Relaxed structures: Zr6PtPd

One point defect at a time was put into Zr6PtPd: Pt vacancy; Zr-on-Pt antisite. The perfect cell has 32 atoms. Its lattice was held, and the atoms relaxed.

Zr6PtPd (Pm-3), relaxed in r2SCAN+SOC:
{"group": "Pm-3", "cell": {"a": 5.455}, "sites": [["Pd", "1a", 0, 0, 0], ["Pt", "1b", 0.5, 0.5, 0.5], ["Zr", "6f", 0, 0.5, 0.2532]]}

A neutral Pt vacancy in Zr6PtPd (Pm-3), 32-atom cell, relaxed in r2SCAN:
{"group": "Im-3", "cell": {"a": 10.915}, "sites": [["Pd", "8c", 0.25, 0.25, 0.25], ["Pt", "6b", 0, 0, 0.5], ["Zr", "24g", 0, 0.1257, 0.2562], ["Zr", "24g", 0, 0.374, 0.2514]]}

A neutral Pt vacancy in Zr6PtPd (Pm-3), 32-atom cell, relaxed in PBEsol:
{"group": "Im-3", "cell": {"a": 10.794}, "sites": [["Pd", "8c", 0.25, 0.25, 0.25], ["Pt", "6b", 0, 0, 0.5], ["Zr", "24g", 0, 0.1254, 0.2552], ["Zr", "24g", 0, 0.3745, 0.2514]]}

A neutral Pt vacancy in Zr6PtPd (Pm-3), 32-atom cell, relaxed in r2SCAN+SOC:
{"group": "Im-3", "cell": {"a": 10.91}, "sites": [["Pd", "8c", 0.25, 0.25, 0.25], ["Pt", "6b", 0, 0, 0.5], ["Zr", "24g", 0, 0.1256, 0.2564], ["Zr", "24g", 0, 0.374, 0.2514]]}

A neutral Zr-on-Pt antisite in Zr6PtPd (Pm-3), 32-atom cell, relaxed in r2SCAN:
{"group": "Im-3", "cell": {"a": 10.915}, "sites": [["Pd", "8c", 0.25, 0.25, 0.25], ["Pt", "6b", 0, 0, 0.5], ["Zr", "2a", 0, 0, 0], ["Zr", "24g", 0, 0.1291, 0.2542], ["Zr", "24g", 0, 0.376, 0.2499]]}

A neutral Zr-on-Pt antisite in Zr6PtPd (Pm-3), 32-atom cell, relaxed in PBEsol:
{"group": "Im-3", "cell": {"a": 10.794}, "sites": [["Pd", "8c", 0.25, 0.25, 0.25], ["Pt", "6b", 0, 0, 0.5], ["Zr", "2a", 0, 0, 0], ["Zr", "24g", 0, 0.1285, 0.254], ["Zr", "24g", 0, 0.3758, 0.2503]]}

A neutral Zr-on-Pt antisite in Zr6PtPd (Pm-3), 32-atom cell, relaxed in r2SCAN+SOC:
{"group": "Im-3", "cell": {"a": 10.91}, "sites": [["Pd", "8c", 0.25, 0.25, 0.25], ["Pt", "6b", 0, 0, 0.5], ["Zr", "2a", 0, 0, 0], ["Zr", "24g", 0, 0.1291, 0.2544], ["Zr", "24g", 0, 0.376, 0.2499]]}
